Relaxed structures: SnMoSe3Te

In SnMoSe3Te, one Te atom in 4 was replaced by Sb, I or Bi. All runs used one cell of 24 atoms, in which the atoms and the lattice relaxed.

SnMoSe3Te (P3m1), relaxed in r2SCAN+rVV10:
{"group": "P3m1", "cell": {"a": 3.601, "c": 12.969}, "sites": [["Mo", "1c", "2/3", "1/3", 0.262], ["Se", "1a", 0, 0, 0.3808], ["Se", "1c", "2/3", "1/3", 0.6113], ["Se", "1c", "2/3", "1/3", 0.8778], ["Sn", "1a", 0, 0, 0.7441], ["Te", "1a", 0, 0, 0.1238]]}

SnMoSe3Te (P3m1), relaxed in rVV10:
{"group": "P3m1", "cell": {"a": 3.679, "c": 12.841}, "sites": [["Mo", "1b", "1/3", "2/3", 0.7377], ["Se", "1b", "1/3", "2/3", 0.1164], ["Se", "1b", "1/3", "2/3", 0.3938], ["Se", "1c", "2/3", "1/3", 0.6169], ["Sn", "1c", "2/3", "1/3", 0.2555], ["Te", "1c", "2/3", "1/3", 0.8796]]}

Sb substituting for Te in SnMoSe3Te (P3m1), 1 in 4, relaxed in r2SCAN+rVV10:
{"group": "P3m1", "cell": {"a": 7.235, "c": 12.617}, "sites": [["Mo", "1a", 0, 0, 0.7388], ["Mo", "3d", 0.0028, 0.5014, 0.7376], ["Sb", "1c", "2/3", "1/3", 0.8835], ["Se", "1a", 0, 0, 0.1185], ["Se", "1a", 0, 0, 0.3919], ["Se", "1c", "2/3", "1/3", 0.6227], ["Se", "3d", 0.0017, 0.5009, 0.1157], ["Se", "3d", 0.166, 0.332, 0.6187], ["Se", "3d", 0.5013, 0.0026, 0.3905], ["Sn", "1c", "2/3", "1/3", 0.2513], ["Sn", "3d", 0.1669, 0.3339, 0.2551], ["Te", "3d", 0.1668, 0.3336, 0.8801]]}

Sb substituting for Te in SnMoSe3Te (P3m1), 1 in 4, relaxed in rVV10:
{"group": "P3m1", "cell": {"a": 7.396, "c": 12.556}, "sites": [["Mo", "1a", 0, 0, 0.7397], ["Mo", "3d", 0.0034, 0.5017, 0.7389], ["Sb", "1c", "2/3", "1/3", 0.8871], ["Se", "1a", 0, 0, 0.1131], ["Se", "1a", 0, 0, 0.3958], ["Se", "1c", "2/3", "1/3", 0.6225], ["Se", "3d", 0.0009, 0.5004, 0.1093], ["Se", "3d", 0.1661, 0.3322, 0.6174], ["Se", "3d", 0.5016, 0.0033, 0.3937], ["Sn", "1c", "2/3", "1/3", 0.2499], ["Sn", "3d", 0.1668, 0.3337, 0.2546], ["Te", "3d", 0.1667, 0.3334, 0.8834]]}

I substituting for Te in SnMoSe3Te (P3m1), 1 in 4, relaxed in r2SCAN+rVV10:
{"group": "P3m1", "cell": {"a": 7.23, "c": 12.935}, "sites": [["I", "1c", "2/3", "1/3", 0.8797], ["Mo", "1a", 0, 0, 0.7382], ["Mo", "3d", 0.0018, 0.5009, 0.7402], ["Se", "1a", 0, 0, 0.1198], ["Se", "1a", 0, 0, 0.3875], ["Se", "1c", "2/3", "1/3", 0.6216], ["Se", "3d", 0.0007, 0.5003, 0.3874], ["Se", "3d", 0.1681, 0.3362, 0.6203], ["Se", "3d", 0.5003, 0.0006, 0.1199], ["Sn", "1c", "2/3", "1/3", 0.2551], ["Sn", "3d", 0.1665, 0.333, 0.2543], ["Te", "3d", 0.1661, 0.3322, 0.8773]]}

I substituting for Te in SnMoSe3Te (P3m1), 1 in 4, relaxed in rVV10:
{"group": "P3m1", "cell": {"a": 7.369, "c": 12.896}, "sites": [["I", "1c", "2/3", "1/3", 0.8827], ["Mo", "1a", 0, 0, 0.7377], ["Mo", "3d", 0.0012, 0.5006, 0.74], ["Se", "1a", 0, 0, 0.1156], ["Se", "1a", 0, 0, 0.3921], ["Se", "1c", "2/3", "1/3", 0.6189], ["Se", "3d", 0.0005, 0.5003, 0.3917], ["Se", "3d", 0.1682, 0.3363, 0.6176], ["Se", "3d", 0.5001, 0.0002, 0.1154], ["Sn", "1c", "2/3", "1/3", 0.2548], ["Sn", "3d", 0.1665, 0.333, 0.2546], ["Te", "3d", 0.1662, 0.3323, 0.88]]}

Bi substituting for Te in SnMoSe3Te (P3m1), 1 in 4, relaxed in r2SCAN+rVV10:
{"group": "P3m1", "cell": {"a": 7.247, "c": 12.672}, "sites": [["Bi", "1c", "2/3", "1/3", 0.8911], ["Mo", "1a", 0, 0, 0.7366], ["Mo", "3d", 0.0054, 0.5027, 0.735], ["Se", "1a", 0, 0, 0.1206], ["Se", "1a", 0, 0, 0.3931], ["Se", "1c", "2/3", "1/3", 0.6245], ["Se", "3d", 0.0029, 0.5015, 0.1173], ["Se", "3d", 0.1661, 0.3322, 0.6173], ["Se", "3d", 0.5018, 0.0035, 0.3907], ["Sn", "1c", "2/3", "1/3", 0.2512], ["Sn", "3d", 0.1667, 0.3334, 0.2566], ["Te", "3d", 0.1668, 0.3336, 0.8775]]}

Bi substituting for Te in SnMoSe3Te (P3m1), 1 in 4, relaxed in rVV10:
{"group": "P3m1", "cell": {"a": 7.41, "c": 12.605}, "sites": [["Bi", "1c", "2/3", "1/3", 0.8958], ["Mo", "1a", 0, 0, 0.7373], ["Mo", "3d", 0.0067, 0.5034, 0.7361], ["Se", "1a", 0, 0, 0.1154], ["Se", "1a", 0, 0, 0.3973], ["Se", "1c", "2/3", "1/3", 0.6251], ["Se", "3d", 0.003, 0.5015, 0.1107], ["Se", "3d", 0.1663, 0.3327, 0.6158], ["Se", "3d", 0.5025, 0.0049, 0.3938], ["Sn", "1c", "2/3", "1/3", 0.249], ["Sn", "3d", 0.1666, 0.3331, 0.2563], ["Te", "3d", 0.1666, 0.3332, 0.8807]]}
